Relaxed structures: BiGaO3

One point defect at a time was put into BiGaO3: O vacancy (site 1 of 3); O vacancy (site 3 of 3). The perfect cell has 30 atoms. Its lattice was held, and the atoms relaxed.

BiGaO3 (Pmc21), relaxed in LDA (CP2K):
{"group": "Pmc2_1", "cell": {"a": 3.634, "b": 5.848, "c": 5.95}, "sites": [["Bi", "2a", 0, 0.1695, 0.9924], ["Ga", "2b", 0.5, 0.3113, 0.4308], ["O", "2a", 0, 0.2312, 0.3596], ["O", "2b", 0.5, 0.0455, 0.623], ["O", "2b", 0.5, 0.4286, 0.1068]]}

A neutral O vacancy (site 1 of 3) in BiGaO3 (Pmc21), 30-atom cell, relaxed in HSE06 (our DFT code):
29
Lattice="0 5.8652 0 0 0 6.074 10.8727 0 0" pbc="T T T"
Bi 0 1.053 0.321
O 5.436 2.562 0.641
O 5.436 5.617 0.646
O 1.828 2.6 0.742
O 9.045 2.6 0.742
O 1.932 5.592 0.719
O 8.941 5.592 0.719
O 3.645 1.342 2.149
O 7.228 1.342 2.149
Ga 1.829 1.827 2.603
Ga 5.436 1.829 2.595
Ga 9.044 1.827 2.603
Bi 3.626 4.877 2.999
Bi 7.247 4.877 2.999
Bi 0 4.828 3.102
O 5.436 0.225 3.698
O 1.784 0.257 3.668
O 9.089 0.257 3.668
O 1.786 3.303 3.707
O 5.436 3.314 3.675
O 9.087 3.303 3.707
O 3.622 4.517 5.147
O 7.251 4.517 5.147
O 0 4.496 5.234
Ga 5.436 4.023 5.594
Ga 1.819 4.052 5.666
Ga 9.054 4.052 5.666
Bi 3.634 0.974 6.061
Bi 7.239 0.974 6.061

A neutral O vacancy (site 1 of 3) in BiGaO3 (Pmc21), 30-atom cell, relaxed in PBEsol (our DFT code):
29
Lattice="0 5.8796 0 0 0 5.9909 10.8993 0 0" pbc="T T T"
Bi 0 0.993 0.217
O 5.45 2.521 0.606
O 1.838 2.548 0.673
O 9.062 2.548 0.673
O 5.45 5.597 0.716
O 1.912 5.567 0.768
O 8.987 5.567 0.768
O 3.636 1.355 2.149
O 7.264 1.355 2.149
Ga 1.78 1.83 2.56
Ga 5.45 1.84 2.568
Ga 9.119 1.83 2.56
Bi 3.633 4.916 2.918
Bi 7.266 4.916 2.918
Bi 0 4.871 3.007
O 1.787 3.355 3.623
O 5.45 3.371 3.597
O 9.113 3.355 3.623
O 1.776 0.29 3.698
O 5.45 0.269 3.719
O 9.123 0.29 3.698
O 3.63 4.528 5.103
O 7.269 4.528 5.103
O 0 4.525 5.183
Ga 5.45 4.036 5.526
Ga 1.823 4.049 5.575
Ga 9.077 4.049 5.575
Bi 3.642 0.971 5.946
Bi 7.257 0.971 5.946

A neutral O vacancy (site 1 of 3) in BiGaO3 (Pmc21), 30-atom cell, relaxed in r2SCAN (our DFT code):
29
Lattice="0 5.8544 0 0 0 6.0301 10.9248 0 0" pbc="T T T"
Bi 0 1.058 0.28
O 1.849 2.604 0.737
O 5.462 2.569 0.653
O 9.076 2.604 0.737
O 1.933 5.594 0.717
O 5.462 5.621 0.655
O 8.992 5.594 0.717
O 3.655 1.339 2.15
O 7.269 1.339 2.15
Ga 1.824 1.808 2.583
Ga 5.462 1.813 2.576
Ga 9.101 1.808 2.583
Bi 3.644 4.852 2.95
Bi 7.28 4.852 2.95
Bi 0 4.798 3.054
O 1.786 0.241 3.657
O 5.462 0.214 3.68
O 9.139 0.241 3.657
O 1.796 3.286 3.693
O 5.462 3.297 3.662
O 9.129 3.286 3.693
O 3.64 4.512 5.12
O 7.285 4.512 5.12
O 0 4.492 5.211
Ga 5.462 4.033 5.556
Ga 1.829 4.055 5.616
Ga 9.096 4.055 5.616
Bi 3.65 0.997 5.993
Bi 7.274 0.997 5.993

A neutral O vacancy (site 1 of 3) in BiGaO3 (Pmc21), 30-atom cell, relaxed in LDA (CP2K):
29
Lattice="0 5.8482 0 0 0 5.9504 10.9015 0 0" pbc="T T T"
Bi 0 1.019 0.261
O 5.451 2.51 0.607
O 1.851 2.548 0.697
O 9.05 2.548 0.697
O 5.451 5.572 0.697
O 1.929 5.545 0.752
O 8.973 5.545 0.752
O 3.649 1.347 2.133
O 7.252 1.347 2.133
Ga 1.826 1.824 2.549
Ga 5.451 1.82 2.55
Ga 9.076 1.824 2.549
Bi 3.637 4.862 2.88
Bi 7.265 4.862 2.88
Bi 0 4.845 2.989
O 1.798 3.337 3.612
O 5.451 3.344 3.579
O 9.104 3.337 3.612
O 1.784 0.285 3.656
O 5.451 0.256 3.688
O 9.117 0.285 3.656
O 3.633 4.496 5.066
O 7.268 4.496 5.066
O 0 4.486 5.159
Ga 1.824 4.033 5.541
Ga 5.451 4.016 5.486
Ga 9.078 4.033 5.541
Bi 3.645 0.978 5.881
Bi 7.257 0.978 5.881

A neutral O vacancy (site 3 of 3) in BiGaO3 (Pmc21), 30-atom cell, relaxed in HSE06 (our DFT code):
29
Lattice="0 5.8652 0 0 0 6.074 10.8727 0 0" pbc="T T T"
Bi 7.248 1.119 0.016
O 5.524 2.585 0.666
O 8.973 2.585 0.666
O 1.812 5.69 0.709
O 5.417 5.675 0.683
O 9.08 5.675 0.683
O 0.079 1.5 2.071
O 3.545 1.5 2.071
O 7.248 1.34 2.177
Ga 5.393 1.827 2.576
Ga 9.104 1.827 2.576
Ga 1.812 1.699 2.765
Bi 7.248 4.948 3.026
Bi 0.019 4.734 3.09
Bi 3.605 4.734 3.09
O 1.812 3.313 3.612
O 5.401 0.259 3.687
O 9.096 0.259 3.687
O 5.368 3.312 3.683
O 9.129 3.312 3.683
O 1.812 0.199 3.826
O 3.633 4.528 5.225
O 7.248 4.521 5.16
O 10.864 4.528 5.225
Ga 5.448 4.077 5.661
Ga 9.049 4.077 5.661
Ga 1.812 3.801 5.938
Bi 0.018 0.923 6.03
Bi 3.606 0.923 6.03

A neutral O vacancy (site 3 of 3) in BiGaO3 (Pmc21), 30-atom cell, relaxed in PBEsol (our DFT code):
29
Lattice="0 5.8796 0 0 0 5.9909 10.8993 0 0" pbc="T T T"
O 5.506 2.527 0.616
O 9.027 2.527 0.616
O 5.435 5.633 0.744
O 9.097 5.633 0.744
O 1.817 5.63 0.759
O 0.082 1.485 2.079
O 3.551 1.485 2.079
O 7.266 1.355 2.165
Ga 5.412 1.85 2.535
Ga 9.12 1.85 2.535
Ga 1.817 1.754 2.745
Bi 7.266 4.955 2.945
Bi 0.01 4.83 2.984
Bi 3.623 4.83 2.984
O 1.817 3.387 3.562
O 5.42 3.385 3.587
O 9.113 3.385 3.587
O 5.397 0.31 3.704
O 9.135 0.31 3.704
O 1.817 0.257 3.842
O 7.266 4.541 5.119
O 3.637 4.519 5.157
O 10.896 4.519 5.157
Ga 5.453 4.062 5.577
Ga 9.08 4.062 5.577
Ga 1.817 3.753 5.784
Bi 0.034 0.899 5.915
Bi 3.599 0.899 5.915
Bi 7.266 1.047 5.96

A neutral O vacancy (site 3 of 3) in BiGaO3 (Pmc21), 30-atom cell, relaxed in r2SCAN (our DFT code):
29
Lattice="0 5.8544 0 0 0 6.0301 10.9248 0 0" pbc="T T T"
O 5.548 2.589 0.674
O 9.018 2.589 0.674
O 1.821 5.684 0.713
O 5.446 5.672 0.689
O 9.121 5.672 0.689
O 0.078 1.499 2.069
O 3.564 1.499 2.069
O 7.283 1.335 2.176
Ga 5.422 1.815 2.555
Ga 9.145 1.815 2.555
Ga 1.821 1.696 2.737
Bi 0.019 4.723 3.038
Bi 3.623 4.723 3.038
Bi 7.283 4.916 2.979
O 1.821 3.3 3.61
O 5.417 0.25 3.67
O 9.15 0.25 3.67
O 5.405 3.301 3.67
O 9.161 3.301 3.67
O 1.821 0.192 3.801
O 7.283 4.522 5.135
O 3.645 4.516 5.196
O 10.921 4.516 5.196
Ga 5.472 4.077 5.615
Ga 9.095 4.077 5.615
Ga 1.821 3.788 5.874
Bi 0.023 0.936 5.962
Bi 3.619 0.936 5.962
Bi 7.283 1.121 6.02

A neutral O vacancy (site 3 of 3) in BiGaO3 (Pmc21), 30-atom cell, relaxed in LDA (CP2K):
29
Lattice="0 5.8482 0 0 0 5.9504 10.9015 0 0" pbc="T T T"
O 5.499 2.512 0.621
O 9.037 2.512 0.621
O 1.817 5.584 0.743
O 5.443 5.606 0.739
O 9.092 5.606 0.739
O 0.088 1.503 2.072
O 3.546 1.503 2.072
O 7.268 1.355 2.157
Ga 5.415 1.836 2.518
Ga 9.12 1.836 2.518
Ga 1.817 1.742 2.74
Bi 7.268 4.904 2.912
Bi 0.002 4.788 2.954
Bi 3.632 4.788 2.954
O 1.817 3.367 3.564
O 5.426 3.363 3.574
O 9.109 3.363 3.574
O 5.39 0.301 3.668
O 9.145 0.301 3.668
O 1.817 0.243 3.811
O 3.637 4.484 5.126
O 7.268 4.506 5.088
O 10.899 4.484 5.126
Ga 5.452 4.045 5.545
Ga 9.083 4.045 5.545
Ga 1.817 3.74 5.709
Bi 0.049 0.929 5.87
Bi 3.584 0.929 5.87
Bi 7.268 1.047 5.911
